Crystal record: Mg4SSe2Te (Ama2)

This crystal was derived from Cd4SSe2Te (I-42m) by replacing Cd by Mg, then rearranging the Se and Te atoms into a pattern of space group Ama2.

Structure relaxed by HSE06 in the program VASP. Also run on that structure: G0W0@HSE06 (VASP). Relaxed separately: r2SCAN (VASP).

Computing times, on virtual CPUs of a shared AMD EPYC server
Method | k-points | One run
HSE06 (VASP) | 2×2×2 | 8.8 min on 2 CPUs
r2SCAN (VASP) | 4×4×3 | 6 min on 1 CPU
mBJ (VASP) | 4×4×3 | 6.4 min on 1 CPU
DD-r2SCANH (VASP) | 2×2×2 | 3.8 min on 4 CPUs
G0W0@HSE06 (VASP) | 2×2×1 | 14 min on 16 CPUs
evGW@r2SCAN (VASP) | 2×2×1 | 10 min on 12 CPUs
One run is the wall time to compute the 16-atom cell from scratch, at fixed geometry with those k-points, plus any analysis of its bands, orbitals and charges, which differs between methods. One run of DD-r2SCANH (VASP) leaves out the run for its permittivity. Semilocal runs correct the energies, forces and stresses of HSE06 (VASP) for a coarse k-mesh, and a single run's time leaves them out.

The G0W0@HSE06 gap is rough, as its basis and k-mesh aren't fully converged. Spin-orbit coupling is left out of the properties listed below, though the crystal holds Te. The formation energy's elemental references include the S8 molecule. Optical values are for the mean permittivity over polarisations, from direct transitions, broadened by 0.1 eV or more, and lack excitons, local fields and phonons. They have a k-mesh of their own (6×6×4), which can leave them a few per cent off. For G0W0@HSE06 they come from the transitions of r2SCAN, all moved by the difference between the direct gaps, which can jump by a few tenths of an eV where that gap changes its k-point or its bands. For HSE06 they come from its own bands, often on a coarser mesh. The onset of absorption is not the band gap. In tests on known crystals, it was typically 23% too low in PBEsol and 8% too low in r2SCAN, but 9% too high with the hybrid HSE06. The HSE06 k-mesh is coarse, which can put its gap about 0.1 eV off.

Method | Band gap (eV) | Formation energy (eV/atom) | Volume per atom (Å³) | Onset of strong absorption (10 per μm), in eV
HSE06 | 2.65 | −1.323 | 26.98 | 4.71
G0W0@HSE06 | 3.43 | n/a | n/a | 5.35
r2SCAN | 2.35 | −1.382 | 26.94 | 4.36

In HSE06 the gap is direct in this ordered cell; the valence edge is mainly Te p; the conduction edge is mainly Mg s and Se s. evGW@r2SCAN tends to overestimate gaps. The self-consistent evGW@r2SCAN in the program VASP gives a band gap of 3.68 eV. N12 in the program VASP disagrees on the formation energy, giving −0.961 eV/atom.

At 0 K, N12 in the program VASP finds no imaginary vibration at the zone centre. In HSE06 another ordering, of space group Fmm2, lies 14 meV/atom lower.

Orthorhombic, Ama2 (No. 40), with a = 8.492 Å, b = 8.499 Å, c = 11.962 Å
S 4b (1/4, 0.252, 0.2498)
Se 4a (0, 0, 0.9998), 4b (1/4, 0.248, 0.7498)
Te 4a (0, 0, 0.5008)
Mg 4b (1/4, 0.491, 0.3731), 4b (1/4, 0.008, 0.3593), 8c (0.008, 0.239, 0.1337)